Monoclinic In2GaAl2P3Sb2 from first principles

In2GaAl2P3Sb2 was built from In3Al2As3Sb2 (Imm2; itself made from InAs by substitution) by replacing As by P, then replacing 33.3% of the In by Ga in an ordered pattern.

We optimised the atoms and lattice with plane-wave HSE06 in VASP, keeping the symmetry. For comparison we relaxed it with r2SCAN (VASP).

Computing times, on virtual CPUs of a shared Intel Xeon server
Method | k-points | One run
HSE06 (VASP) | 2×2×2 | 21 min on 16 CPUs
r2SCAN (VASP) | 4×4×4 | 3.1 min on 12 CPUs
N12-SX (VASP) | 2×2×2 | 5.8 min on 16 CPUs
One run is the wall time to compute the 20-atom cell from scratch, at fixed geometry with those k-points, plus any analysis of its bands, orbitals and charges, which differs between methods. Semilocal runs correct the energies, forces and stresses of HSE06 (VASP) for a coarse k-mesh, and a single run's time leaves them out.

Spin-orbit coupling is left out of the properties listed below, though the crystal holds Sb. The formation energy's elemental references include orthorhombic P. The HSE06 k-mesh is coarse, which can put its gap about 0.1 eV off.

Property | Method and value
Band gap (eV) | HSE06 gives 1.33, r2SCAN gives 1.00
Formation energy (eV/atom) | HSE06 gives −0.346, r2SCAN gives −0.356
Volume per atom (Å³) | HSE06 gives 25.71, r2SCAN gives 25.76

In HSE06 the gap is direct in this ordered cell; the valence edge is mainly Sb p. PBEsol in the program VASP disagrees on the band gap, giving 0.58 eV. The machine-learned potential SevenNet-0+D3(BJ) disagrees on the formation energy, giving −0.205 eV/atom.

At 0 K, the machine-learned potential SevenNet-0+D3(BJ) finds no imaginary vibration in a supercell of 80 atoms.

data_In2GaAl2P3Sb2
_symmetry_space_group_name_H-M 'C2'
_symmetry_Int_Tables_number 5
_cell_length_a 5.912
_cell_length_b 29.431
_cell_length_c 5.911
_cell_angle_alpha 90
_cell_angle_beta 90.03
_cell_angle_gamma 90
loop_
_atom_site_label
_atom_site_fract_x
_atom_site_fract_y
_atom_site_fract_z
Al1 0 0.9983 0
Al2 0 0.4986 0.5
Al3 0 0.7981 0
Al4 0 0.2987 0.5
P1 0.2462 0.2567 0.2492
P2 0.2391 0.656 0.2412
P3 0.2399 0.8405 0.2591
In1 0 0.2056 0
In2 0 0.7069 0.5
Ga1 0 0.6111 0
In3 0 0.1084 0.5
In4 0 0.3885 0
Ga2 0 0.8858 0.5
Sb1 0.2639 0.0524 0.2353
Sb2 0.2639 0.4445 0.2646